Relaxed structures: MoN

In MoN, every N atom was replaced by C, P or As. Each began in the structure of MoN, and the atoms and the lattice relaxed within its symmetry.

MoC (P63/mmc), relaxed in PBE (VASP):
{"group": "P6_3/mmc", "cell": {"a": 2.918, "c": 11.381}, "sites": [["C", "4f", "1/3", "2/3", 0.1269], ["Mo", "2a", 0, 0, 0], ["Mo", "2b", 0, 0, 0.25]]}

MoP (P63/mmc), relaxed in PBE (VASP):
{"group": "P6_3/mmc", "cell": {"a": 3.239, "c": 12.817}, "sites": [["Mo", "2a", 0, 0, 0], ["Mo", "2b", 0, 0, 0.25], ["P", "4f", "1/3", "2/3", 0.126]]}

MoAs (P63/mmc), relaxed in PBE (VASP):
{"group": "P6_3/mmc", "cell": {"a": 3.355, "c": 13.447}, "sites": [["As", "4f", "1/3", "2/3", 0.1258], ["Mo", "2a", 0, 0, 0], ["Mo", "2b", 0, 0, 0.25]]}

MoC (P63/mmc), held on the lattice of MoN, relaxed in PBE (VASP):
{"group": "P6_3/mmc", "cell": {"a": 2.861, "c": 11.405}, "sites": [["C", "4f", "1/3", "2/3", 0.1269], ["Mo", "2a", 0, 0, 0], ["Mo", "2b", 0, 0, 0.25]]}
